Relaxed structures: CoNiB2

Films of CoNiB2 with (100) faces were cut to different thicknesses. Each has the bulk's composition, and bare surfaces. Indices refer to the conventional cell of the ordered crystal (P21/m). The in-plane lattice was held at the bulk's, and all atoms relaxed.

The (100) surface of CoNiB2 (P21/m), 3.7 Å film, relaxed in PBEsol (VASP):
8
Lattice="2.9802 0 0 0 5.6122 0 0 0 15.643" pbc="T T F"
B 0.745 3.766 6.614
Co 0.745 1.799 6.933
B 2.235 3.025 6.99
Ni 2.235 5.105 6.956
B 0.745 0.148 8.653
Co 2.235 1.374 8.71
Ni 0.745 3.68 8.687
B 2.235 5.019 9.029

The (100) surface of CoNiB2 (P21/m), 7.4 Å film, relaxed in PBEsol (VASP):
16
Lattice="2.9802 0 0 0 5.6122 0 0 0 19.3286" pbc="T T F"
B 0.745 3.694 6.606
Co 0.745 1.672 6.863
B 2.235 2.949 6.965
Ni 2.235 5.054 7.05
B 0.745 0.291 8.334
Ni 0.745 3.779 8.662
Co 2.235 1.641 8.892
B 2.235 5.192 9.147
B 0.745 2.373 10.181
Co 0.745 0.312 10.436
Ni 2.235 3.786 10.666
B 2.235 1.662 10.995
Ni 0.745 2.512 12.279
B 0.745 4.616 12.363
Co 2.235 0.281 12.466
B 2.235 3.871 12.722

The (100) surface of CoNiB2 (P21/m), 11.1 Å film, relaxed in PBEsol (VASP):
24
Lattice="2.9802 0 0 0 5.6122 0 0 0 23.0142" pbc="T T F"
B 0.745 3.645 6.635
Co 0.745 1.616 6.836
B 2.235 2.901 6.986
Ni 2.235 5.004 7.044
B 0.745 0.285 8.317
Ni 0.745 3.789 8.705
Co 2.235 1.659 8.886
B 2.235 5.207 9.132
B 0.745 2.37 10.167
Co 0.745 0.311 10.442
Ni 2.235 3.839 10.74
B 2.235 1.701 10.964
B 0.745 4.644 12.05
Ni 0.745 2.507 12.274
Co 2.235 0.423 12.573
B 2.235 3.976 12.847
B 0.745 1.139 13.883
Co 0.745 4.687 14.128
Ni 2.235 2.556 14.309
B 2.235 0.448 14.697
Ni 0.745 1.342 15.97
B 0.745 3.444 16.028
Co 2.235 4.73 16.178
B 2.235 2.7 16.379
